Computed properties of Cu4HF3 (Pm-3m)

Cu4HF3 was derived from Li4HF3 (Pm-3m) by replacing Li by Cu.

The geometry is from HSE06 (VASP, 520 eV cutoff) under symmetry constraints. Single-point runs followed with G0W0@r2SCAN (VASP) and RPA@r2SCAN (VASP). Values from r2SCAN (VASP) follow a separate relaxation.

Computing times, on virtual CPUs of a shared Intel Xeon server
Method | k-points | One run
HSE06 (VASP) | 4×4×4 | not given
r2SCAN (VASP) | 6×6×6 | not given
TPSS (Quantum ESPRESSO) | 6×6×6 | 6 min on 2 CPUs
MN12-L (VASP) | 6×6×6 | not given
G0W0@r2SCAN (VASP) | 4×4×4 | not given
evGW0@PBEsol (VASP) | 4×4×4 | not given
RPA@r2SCAN (VASP) | n/a | not given
One run is the wall time to compute the 8-atom cell from scratch, at fixed geometry with those k-points, plus any analysis of its bands, orbitals and charges, which differs between methods. Semilocal runs correct the energies, forces and stresses of HSE06 (VASP) for a coarse k-mesh, and a single run's time leaves them out. The RPA's time for a cell covers about twenty starts of its program, on the primitive cell and several k-meshes, which count as one run.

A machine-learned potential finds that this structure, once disturbed, distorts and gains at least 330 meV per atom. The G0W0@r2SCAN gap is rough, as its basis and k-mesh aren't fully converged. The RPA's numerical error is about 5 meV per atom in a crystal with a clear gap and 15 in one without, or at times three times that, so it doesn't resolve smaller differences. The HSE06 k-mesh is coarse, which can put its gap about 0.05 eV off.

Property | Method and value
Band gap (eV) | HSE06 gives 1.47, G0W0@r2SCAN gives 0.63, r2SCAN gives 0.40
Formation energy (eV/atom) | HSE06 gives −0.625, r2SCAN gives −0.574, RPA@r2SCAN gives −0.557
Volume per atom (Å³) | HSE06 gives 11.15, r2SCAN gives 10.72
Harmonic-mean electron mass (m_e) | r2SCAN gives 0.534

In HSE06 the gap is direct; the valence edge is mainly Cu d. The self-consistent evGW0@PBEsol in the program VASP gives a band gap of 0.52 eV.

At 0 K, PBEsol in the program VASP finds it unstable against strain.

Cubic, Pm-3m (No. 221), with a = 4.468 Å
H 1b (1/2, 1/2, 1/2)
Cu 1a (0, 0, 0), 3c (0, 1/2, 1/2)
F 3d (0, 0, 1/2)